Crystal record: Ag5VF8 (C2)

The starting structure is that of Li5CuF8 (R-3m), with Cu replaced by V, and Li replaced by Ag.

VASP relaxed the atoms and the lattice in PBE+U, with PBE PAW potentials (F, V_pv, Ag), a 520 eV cutoff, Gaussian smearing of 0.05 eV, U = 3.25 eV on V d and 4×4×4 k-points along the computed cell's own vectors. r2SCAN was run once at that geometry, with no U, from the same starting spins. The spins are collinear and spin–orbit coupling is left out, so no moment has an orbital part. An atom's moment is the part within a sphere round it, so the atoms' moments needn't add up to the cell's. In a test, such moments on V to Ni lay typically 0.2 to 0.4 μB from measured ordered moments. In a test, a search of spin orders like the one below ended with antiparallel spins for three in four known antiferromagnets, and with parallel ones for seven in eight ferromagnets.

Computing times, on virtual CPUs of a shared server
Method | k-points | Work | Runs | Total CPU time
PBE+U (VASP) | 4×4×4 | 1 cell of 14 atoms, relaxed | 32 | 30 h
r2SCAN (VASP) | 4×4×4 | 1 cell of 14 atoms, fixed geometry | 1 | 9.4 h
A total includes any relaxation, mostly from another method's geometry, and further runs for band edges, spin states, other properties or references, whose cells and meshes can differ.

To within 0.02 Å, the relaxed crystal has the higher symmetry C2/m. In a test of crystals so near a higher symmetry, about one in twenty had stopped over 1 meV per atom short of its minimum. The PBE+U formation energy is against the pure elements, each relaxed by the same method but with no U on V. It includes the fitted corrections of Wang et al. (2021) that the Materials Project uses: −0.462 eV for each F and −1.700 eV for each V. In a test on known compounds, such values lay typically 0.05 eV per atom from measured enthalpies, and over 0.18 in one case of ten. It doesn't show whether the crystal is stable against other compounds.

The crystal is monoclinic, C2 (No. 5), with a = 10.119 Å, b = 7.407 Å, c = 6.961 Å, β = 117.6°. These and the sites are of the conventional cell, and the computed one has 14 atoms.

Element | Site | Position | Spin moment in PBE+U (μB) | Spin moment in r2SCAN (μB)
F | 4c | 0.2871, 0.0011, 0.2890 | 0.00 | 0.00
F | 4c | 0.1988, 0.0008, 0.7927 | 0.00 | 0.00
F | 4c | 0.0349, 0.3167, 0.3184 | 0.00 | 0.00
F | 4c | 0.0349, 0.6852, 0.3182 | 0.00 | 0.00
V | 2b | 0, 0.5010, 1/2 | 1.90 | 1.86
Ag | 4c | 0.0971, 0.0009, 0.4008 | 0.00 | 0.00
Ag | 4c | 0.2495, 0.7509, 0.0003 | 0.00 | 0.00
Ag | 2a | 0, 0.5003, 0 | 0.00 | 0.01

Property | Method and value
Net spin moment of the 14-atom cell | PBE+U gives 2.00 μB, r2SCAN gives 2.00 μB
Formation energy | PBE+U gives −1.774 eV/atom
Volume | PBE+U gives 16.51 Å³ per atom

In PBE+U the state given has parallel spins, and a gap at the computed k-points. Its spins started with sizes of 3 μB on V. The crystal was first relaxed from a start with parallel spins, and two other patterns of signs were then tried at that geometry. The first state was taken further. The nearest other had antiparallel spins that cancel, and lay within 1 meV per atom of V of it, above or below. So small a difference leaves the true order open. While the symmetry was kept, the lowest of these states had partly filled d levels and no gap. So it was relaxed again with no symmetry, which lets the d orbitals fill otherwise. That lowered it by 55 meV per atom, and gave the structure and values here. The orders weren't compared again. Any distortions of under 0.02 Å were then averaged out. The crystal started in the space group R-3m and ended in C2. That change may belong to this one state at 0 K, and need not be seen in a sample.